Orthorhombic HfZr3S8 from first principles

HfZr3S8 was derived from HfZr3O8 (Pmmm; itself made from ZrO2 by substitution) by replacing O by S.

How was it computed?
PBE: plane-wave DFT (VASP), gave the structure

Computing times, on virtual CPUs of a shared server
Method | k-points | One run
PBE (VASP) | 7×5×4 | 4.2 min on 2 CPUs
r2SCAN (VASP) | 7×5×4 | 6.5 min on 4 CPUs
One run is the wall time to compute the 12-atom cell from scratch, at fixed geometry with those k-points, plus any analysis of its bands, orbitals and charges, which differs between methods.

A machine-learned potential finds that this structure, once disturbed, distorts and gains at least 255 meV per atom. The formation energy's elemental references include the S8 molecule.

Where are the atoms?
The crystal is orthorhombic (Pmmm). Its primitive cell in fractional coordinates:
a, b, c = 4.428, 6.245, 8.835 Å; α, β, γ = 90°, 90°, 90°
S 0.5 0.7491 0.7481
S 0.5 0.2509 0.7481
S 0 0.2533 0.5
S 0 0.7467 0.5
S 0.5 0.7491 0.2519
S 0.5 0.2509 0.2519
S 0 0.2497 0
S 0 0.7503 0
Zr 0 0 0.7491
Zr 0 0 0.2509
Zr 0.5 0.5 0
Hf 0.5 0.5 0.5

Hf has 8 S at 2.69 to 2.70 Å; Zr has 8 S at 2.71 to 2.72 Å.

What does the calculation predict?
Method | Formation energy (eV/atom) | Volume per atom (Å³)
PBE | −1.258 | 20.36

It has no band gap in PBE. The machine-learned potential SevenNet-l3i5 has no result, as it relaxes the crystal to another structure.